Al2B6P2Sb5As (Cm)

Al2B6P2Sb5As was derived from AlB3PAs3 (Pm; itself made from BAs by substitution) by replacing 83.3% of the As by Sb in an ordered pattern.

Method
We optimised the atoms and lattice with plane-wave r2SCAN in VASP, keeping the symmetry. We then ran the hybrid HSE06 (VASP) on the result. For comparison we relaxed it with PBEsol (VASP).

Computing times, on virtual CPUs of a shared Intel Xeon server
Method | k-points | One run
r2SCAN (VASP) | 6×6×6 | not given
r2SCAN (GPAW) | 6×6×6 | 14 min on 8 CPUs
PBEsol (VASP) | 6×6×6 | not given
HSE06 (VASP) | 6×6×6 | not given
One run is the wall time to compute the 16-atom cell from scratch, at fixed geometry with those k-points, plus any analysis of its bands, orbitals and charges, which differs between methods. HSE06 (VASP) takes its exact exchange from every second k-point along each axis.

The formation energy's elemental references include orthorhombic P. HSE06 tends to make a metal's bands too wide and its moments too large, so a GGA is often nearer to measurement. The density of states is a broadened average over interpolated bands, and can be 20% or more from the value at the Fermi level itself.

Structure
The crystal is monoclinic (Cm). Its primitive cell in fractional coordinates:
a, b, c = 7.114, 7.114, 7.517 Å; α, β, γ = 104.45°, 104.53°, 118.12°
B 0.5496 0.159 0.2065
B 0.0475 0.6569 0.2065
B 0.4977 0.128 0.6257
B 0.0066 0.6197 0.6263
B 0.59 0.7543 0.3444
B 0.095 0.2445 0.3394
Al 0.1307 0.2448 0.8291
Al 0.5844 0.6985 0.8291
P 0.4241 0.919 0.3431
P 0.9291 0.4146 0.3437
Sb 0.3563 0.3527 0.1987
Sb 0.846 0.8424 0.1987
Sb 0.8986 0.4306 0.8294
Sb 0.3988 0.9308 0.8294
Sb 0.8276 0.8106 0.6382
As 0.3181 0.2937 0.6118

Properties
Method | Formation energy (eV/atom) | Volume per atom (Å³) | Density of states within 0.4 eV of E_F (states/eV per atom)
r2SCAN | 0.265 | 18.32 | 0.10
HSE06 | n/a | n/a | 0.05
PBEsol | 0.314 | 17.97 | 0.15

It has no band gap in r2SCAN. It has none in HSE06 either.

Stability
At 0 K, the machine-learned potential PET-MAD-S 1.6 finds no imaginary vibration at the zone centre. In r2SCAN it is unstable against its elements.